Relaxed structures: AgIn5Te8

Hydrostatic pressure was applied to AgIn5Te8. The atoms and the lattice relaxed at each pressure.

AgIn5Te8 (C2), relaxed in PBEsol (VASP):
{"group": "C2", "cell": {"a": 8.785, "b": 12.374, "c": 8.802, "beta": 90.21}, "sites": [["Ag", "2a", 0, 0.0037, 0], ["In", "2a", 0, 0.4882, 0], ["In", "2b", 0, 0.0114, 0.5], ["In", "2b", 0, 0.4972, 0.5], ["In", "4c", 0.2373, 0.2494, 0.2457], ["Te", "4c", 0.0239, 0.6375, 0.2478], ["Te", "4c", 0.0373, 0.1389, 0.7558], ["Te", "4c", 0.2403, 0.8626, 0.027], ["Te", "4c", 0.2444, 0.8614, 0.4698]]}

AgIn5Te8 (C2), at 1 GPa, relaxed in PBEsol (VASP):
{"group": "C2", "cell": {"a": 8.683, "b": 12.244, "c": 8.702, "beta": 90.21}, "sites": [["Ag", "2a", 0, 0.0041, 0], ["In", "2a", 0, 0.4882, 0], ["In", "2b", 0, 0.0114, 0.5], ["In", "2b", 0, 0.4968, 0.5], ["In", "4c", 0.2375, 0.2495, 0.2459], ["Te", "4c", 0.0275, 0.6389, 0.2478], ["Te", "4c", 0.0413, 0.1407, 0.756], ["Te", "4c", 0.2395, 0.8611, 0.0308], ["Te", "4c", 0.2438, 0.8596, 0.4657]]}

AgIn5Te8 (C2), at 2 GPa, relaxed in PBEsol (VASP):
{"group": "C2", "cell": {"a": 8.605, "b": 12.13, "c": 8.617, "beta": 90.22}, "sites": [["Ag", "2a", 0, 0.0056, 0], ["In", "2a", 0, 0.4873, 0], ["In", "2b", 0, 0.0121, 0.5], ["In", "2b", 0, 0.4956, 0.5], ["In", "4c", 0.2389, 0.249, 0.2461], ["Te", "4c", 0.0312, 0.6391, 0.2478], ["Te", "4c", 0.0441, 0.143, 0.7561], ["Te", "4c", 0.2379, 0.8602, 0.0333], ["Te", "4c", 0.2425, 0.8584, 0.4629]]}

AgIn5Te8 (C2), at 3 GPa, relaxed in PBEsol (VASP):
{"group": "C2", "cell": {"a": 8.535, "b": 12.021, "c": 8.553, "beta": 90.21}, "sites": [["Ag", "2a", 0, 0.0068, 0], ["In", "2a", 0, 0.4866, 0], ["In", "2b", 0, 0.0127, 0.5], ["In", "2b", 0, 0.4946, 0.5], ["In", "4c", 0.2405, 0.2491, 0.2463], ["Te", "4c", 0.0343, 0.6391, 0.2477], ["Te", "4c", 0.0458, 0.1449, 0.7562], ["Te", "4c", 0.2365, 0.8593, 0.0358], ["Te", "4c", 0.2413, 0.8572, 0.4602]]}
